Relaxed structures: Y3AgGa12

One point defect at a time was put into Y3AgGa12: Ag-on-Y antisite (site 1 of 2); Y vacancy (site 2 of 2). The perfect cell has 32 atoms. Its lattice was held, and the atoms relaxed.

Y3AgGa12 (P4/mmm), relaxed in r2SCAN:
{"group": "P4/mmm", "cell": {"a": 4.194, "c": 17.108}, "sites": [["Ag", "1b", 0, 0, 0.5], ["Ga", "1c", 0.5, 0.5, 0], ["Ga", "1d", 0.5, 0.5, 0.5], ["Ga", "2h", 0.5, 0.5, 0.2368], ["Ga", "4i", 0, 0.5, 0.1277], ["Ga", "4i", 0, 0.5, 0.388], ["Y", "1a", 0, 0, 0], ["Y", "2g", 0, 0, 0.2577]]}

Y3AgGa12 (P4/mmm), relaxed in PBEsol:
{"group": "P4/mmm", "cell": {"a": 4.176, "c": 16.786}, "sites": [["Ag", "1b", 0, 0, 0.5], ["Ga", "1c", 0.5, 0.5, 0], ["Ga", "1d", 0.5, 0.5, 0.5], ["Ga", "2h", 0.5, 0.5, 0.2425], ["Ga", "4i", 0, 0.5, 0.1277], ["Ga", "4i", 0, 0.5, 0.3868], ["Y", "1a", 0, 0, 0], ["Y", "2g", 0, 0, 0.2566]]}

A neutral Ag-on-Y antisite (site 1 of 2) in Y3AgGa12 (P4/mmm), 32-atom cell, relaxed in r2SCAN:
{"group": "I4/mmm", "cell": {"a": 5.931, "c": 34.216}, "sites": [["Ag", "2a", 0, 0, 0], ["Ag", "4e", 0, 0, 0.2366], ["Ga", "4c", 0, 0.5, 0], ["Ga", "4d", 0, 0.5, 0.25], ["Ga", "8g", 0, 0.5, 0.1177], ["Ga", "16m", 0.2326, 0.2326, 0.3058], ["Ga", "16m", 0.2456, 0.2456, 0.0624], ["Y", "2b", 0, 0, 0.5], ["Y", "4e", 0, 0, 0.13], ["Y", "4e", 0, 0, 0.3717]]}

A neutral Ag-on-Y antisite (site 1 of 2) in Y3AgGa12 (P4/mmm), 32-atom cell, relaxed in PBEsol:
{"group": "I4/mmm", "cell": {"a": 5.906, "c": 33.572}, "sites": [["Ag", "2a", 0, 0, 0], ["Ag", "4e", 0, 0, 0.2373], ["Ga", "4c", 0, 0.5, 0], ["Ga", "4d", 0, 0.5, 0.25], ["Ga", "8g", 0, 0.5, 0.1209], ["Ga", "16m", 0.2342, 0.2342, 0.3067], ["Ga", "16m", 0.2455, 0.2455, 0.0623], ["Y", "2b", 0, 0, 0.5], ["Y", "4e", 0, 0, 0.129], ["Y", "4e", 0, 0, 0.3724]]}

A neutral Y vacancy (site 2 of 2) in Y3AgGa12 (P4/mmm), 32-atom cell, relaxed in r2SCAN:
{"group": "I4mm", "cell": {"a": 5.931, "c": 34.216}, "sites": [["Ag", "2a", 0, 0, 0.2628], ["Ag", "2a", 0, 0, 0.7303], ["Ga", "4b", 0, 0.5, 0.0044], ["Ga", "4b", 0, 0.5, 0.1244], ["Ga", "4b", 0, 0.5, 0.2471], ["Ga", "4b", 0, 0.5, 0.3813], ["Ga", "8c", 0.224, 0.224, 0.1866], ["Ga", "8c", 0.2294, 0.2294, 0.8041], ["Ga", "8c", 0.2368, 0.2368, 0.0687], ["Ga", "8c", 0.2471, 0.2471, 0.4377], ["Y", "2a", 0, 0, 0.0014], ["Y", "2a", 0, 0, 0.37], ["Y", "2a", 0, 0, 0.5027], ["Y", "2a", 0, 0, 0.6288], ["Y", "2a", 0, 0, 0.8732]]}

A neutral Y vacancy (site 2 of 2) in Y3AgGa12 (P4/mmm), 32-atom cell, relaxed in PBEsol:
{"group": "I4mm", "cell": {"a": 5.906, "c": 33.572}, "sites": [["Ag", "2a", 0, 0, 0.2606], ["Ag", "2a", 0, 0, 0.7332], ["Ga", "4b", 0, 0.5, 0.003], ["Ga", "4b", 0, 0.5, 0.125], ["Ga", "4b", 0, 0.5, 0.2473], ["Ga", "4b", 0, 0.5, 0.3783], ["Ga", "8c", 0.2266, 0.2266, 0.1871], ["Ga", "8c", 0.2329, 0.2329, 0.8054], ["Ga", "8c", 0.2383, 0.2383, 0.0682], ["Ga", "8c", 0.2473, 0.2473, 0.4377], ["Y", "2a", 0, 0, 0.0011], ["Y", "2a", 0, 0, 0.3709], ["Y", "2a", 0, 0, 0.5024], ["Y", "2a", 0, 0, 0.6289], ["Y", "2a", 0, 0, 0.8739]]}
